Relaxed structures: Y3Sc2In3N8

A uniaxial stress strained Y3Sc2In3N8 along [010]. Positive strain is tensile. Indices refer to the conventional cell of the ordered crystal (Pm). On the hexagonal axes of the simpler crystal in which Y and In aren't told apart, [010] is of the type <11-20>. The atoms and the rest of the lattice relaxed, so that the only stress is the imposed one.

Y3Sc2In3N8 (Pm), -1.5% uniaxial strain along [010], relaxed in PBE (VASP):
{"group": "Pm", "cell": {"a": 6.403, "b": 3.631, "c": 11.285, "beta": 90.11}, "sites": [["In", "1a", 0.6716, 0, 0.0086], ["In", "1a", 0.9966, 0, 0.7537], ["In", "1b", 0.1613, 0.5, 0.0054], ["N", "1a", 0.6657, 0, 0.2944], ["N", "1a", 0.6773, 0, 0.8136], ["N", "1a", 0.9986, 0, 0.5569], ["N", "1a", 0.9998, 0, 0.0646], ["N", "1b", 0.1594, 0.5, 0.81], ["N", "1b", 0.168, 0.5, 0.2978], ["N", "1b", 0.4957, 0.5, 0.0582], ["N", "1b", 0.5021, 0.5, 0.5608], ["Sc", "1a", 0.9999, 0, 0.2498], ["Sc", "1b", 0.4975, 0.5, 0.246], ["Y", "1a", 0.6678, 0, 0.4986], ["Y", "1b", 0.1702, 0.5, 0.5018], ["Y", "1b", 0.5019, 0.5, 0.7614]]}

Y3Sc2In3N8 (Pm), +1.5% uniaxial strain along [010], relaxed in PBE (VASP):
{"group": "Pm", "cell": {"a": 6.402, "b": 3.741, "c": 10.955, "beta": 90.1}, "sites": [["In", "1a", 0.6721, 0, 0.0124], ["In", "1a", 0.9976, 0, 0.7539], ["In", "1b", 0.1587, 0.5, 0.0081], ["N", "1a", 0.0036, 0, 0.0633], ["N", "1a", 0.6639, 0, 0.2916], ["N", "1a", 0.6765, 0, 0.8103], ["N", "1a", 0.9989, 0, 0.5503], ["N", "1b", 0.1555, 0.5, 0.8054], ["N", "1b", 0.1687, 0.5, 0.2959], ["N", "1b", 0.4979, 0.5, 0.0531], ["N", "1b", 0.5034, 0.5, 0.5606], ["Sc", "1a", 0.0023, 0, 0.2539], ["Sc", "1b", 0.4986, 0.5, 0.247], ["Y", "1a", 0.6632, 0, 0.5022], ["Y", "1b", 0.1684, 0.5, 0.5059], ["Y", "1b", 0.504, 0.5, 0.7676]]}

Y3Sc2In3N8 (Pm), +3% uniaxial strain along [010], other dimensions held, relaxed in PBE (VASP):
{"group": "Pm", "cell": {"a": 6.393, "b": 3.797, "c": 11.154, "beta": 90.1}, "sites": [["In", "1a", 0.6708, 0, 0.0105], ["In", "1a", 0.9979, 0, 0.7539], ["In", "1b", 0.1592, 0.5, 0.0072], ["N", "1a", 0.0001, 0, 0.5529], ["N", "1a", 0.0044, 0, 0.0637], ["N", "1a", 0.6647, 0, 0.2933], ["N", "1a", 0.6734, 0, 0.8111], ["N", "1b", 0.1554, 0.5, 0.8072], ["N", "1b", 0.168, 0.5, 0.2967], ["N", "1b", 0.4999, 0.5, 0.056], ["N", "1b", 0.5036, 0.5, 0.56], ["Sc", "1a", 0.0027, 0, 0.2519], ["Sc", "1b", 0.4998, 0.5, 0.2471], ["Y", "1a", 0.6626, 0, 0.5012], ["Y", "1b", 0.1662, 0.5, 0.5043], ["Y", "1b", 0.5047, 0.5, 0.7647]]}
